Crystal record: SrBaNI (P63mc)

This crystal was built from SrCaNI (P63mc) by replacing Ca by Ba.

We optimised the atoms and lattice with plane-wave r2SCAN in VASP, keeping the symmetry. We then ran the hybrid HSE06 (Quantum ESPRESSO) on the result.

Computing times, on virtual CPUs of a shared Intel Xeon server
Method | k-points | One run
r2SCAN (VASP) | 8×8×2 | not given
TASK (GPAW) | 8×8×2 | 12 min on 4 CPUs
r2SCANh (VASP) | 4×4×1 | not given
HSE06 (Quantum ESPRESSO) | 4×4×1 | not given
One run is the wall time to compute the 8-atom cell from scratch, at fixed geometry with those k-points, plus any analysis of its bands, orbitals and charges, which differs between methods.

Spin-orbit coupling is left out of the properties listed below, though the crystal holds I. The formation energy's elemental references include the I2 molecule. For the thermal conductivity, force constants were fitted to randomly displaced supercells, with k-meshes of their own, for the phonons' Boltzmann equation with three-phonon, four-phonon and isotope scattering. The crystal is perfect, ordered and at its 0 K volume, and conduction and scattering by electrons are left out. With r2SCAN or PBEsol, half of about 90 measured crystals came within a fifth and nine in ten within a factor of 2, not counting the softest and most anharmonic, for which no value is given. Heat that tunnels between modes is added, by Wigner's formula. Where no program gave Born charges under r2SCAN, PBEsol's were used, which in eleven tests changed a value by up to 4%. Where vibrations are sensitive to thermal motion, as here, PBEsol has typically come out a sixth too low. A random alloy can conduct several times less than an ordered one, and tens of times less if its masses differ widely. A learned potential lacks long-range dipole forces, and is typically 10 to 25% from DFT.

The crystal is hexagonal (P63mc). Its primitive cell in fractional coordinates:
a, b, c = 4.101, 4.101, 16.16 Å; α, β, γ = 90°, 90°, 120°
N 0 0 0.4215
N 0 0 0.9215
Ba 0.3333 0.6667 0.3328
Ba 0.6667 0.3333 0.8328
Sr 0.3333 0.6667 0.0042
Sr 0.6667 0.3333 0.5042
I 0.3333 0.6667 0.658
I 0.6667 0.3333 0.158

Property | r2SCAN | HSE06
Band gap (eV) | 1.95 | 2.60
Formation energy (eV/atom) | −1.362 | n/a
Volume per atom (Å³) | 29.42 | n/a
Mean lattice thermal conductivity at 300 K (W/(m K)) | 1.80 | n/a

In r2SCAN the gap is direct; the valence edge is mainly N p; the conduction edge is mainly Sr d and Ba d. GLLB-SC in the program GPAW has no result, as it didn't converge within the allowed steps.

At 0 K, r2SCAN finds no imaginary vibration at the zone centre.